Monoclinic Pb2Cd2Sn4Te7S from first principles

This crystal was derived from PbCdSn2Se4 (P2/m) by rearranging the Cd and Sn atoms into a pattern of space group Imma, then replacing Se by Te, then replacing 12.5% of the Te by S in an ordered pattern.

How was it computed?
VASP relaxed the cell in PBEsol, with PBE PAW potentials (S, Cd, Sn_d, Te, Pb_d), a 450 eV cutoff, Gaussian smearing of 0.1 eV. A copy was also relaxed with the machine-learned potential PET-OMat-S.

Computing times, on virtual CPUs of a shared Intel Xeon server
Method | k-points | One run
PBEsol (VASP) | 4×4×4 | 3.2 min on 6 CPUs
r2SCAN (VASP) | 4×4×4 | 4.6 min on 8 CPUs
HSE06 (VASP) | 4×4×4 | 45 min on 16 CPUs
PET-OMat-S | n/a | under 1 s on 1 CPU
One run is the wall time to compute the 16-atom cell from scratch, at fixed geometry with those k-points, plus any analysis of its bands, orbitals and charges, which differs between methods. HSE06 (VASP) takes its exact exchange from every second k-point along each axis.

The formation energy's elemental references include the S8 molecule.

What does the calculation predict?
Property | PBEsol | PET-OMat-S
Formation energy (eV/atom) | −0.301 | −0.329
Volume per atom (Å³) | 30.10 | 32.71
Bulk modulus (GPa) | n/a | 23

It has no band gap in PBEsol. It has none in HSE06 either.

What is known of its stability?
At 0 K, PET-OMat-S finds a vibration that is very soft or unstable. Its PBEsol energy of mixing from PbCdSn2Te4 and PbCdSn2S4 in the Imma structure is +15 meV/atom.

Where are the atoms?
The crystal is monoclinic (Cm). Its primitive cell in POSCAR format:
Pb2Cd2Sn4Te7S
1.0
-7.56 4.4393 -0.1028
-7.5624 -4.4448 -0.1011
5.0559 0 7.2368
S Te Cd Sn Pb
1 7 2 4 2
Direct
0.256 0.2309 0.7323
0.7381 0.7542 0.735
0.7597 0.7434 0.2404
0.2665 0.2365 0.2404
0.2685 0.7484 0.2525
0.7504 0.2306 0.2351
0.2685 0.7484 0.7421
0.7504 0.2306 0.7237
0.4615 0.0394 0.5183
0.4615 0.0394 0.9604
0.9917 0.5093 0.4831
0.9917 0.5093 0.9957
0.0228 0.0091 0.5048
0.5068 0.4924 0.4885
0.0063 0.9916 0.9878
0.4998 0.4864 0.982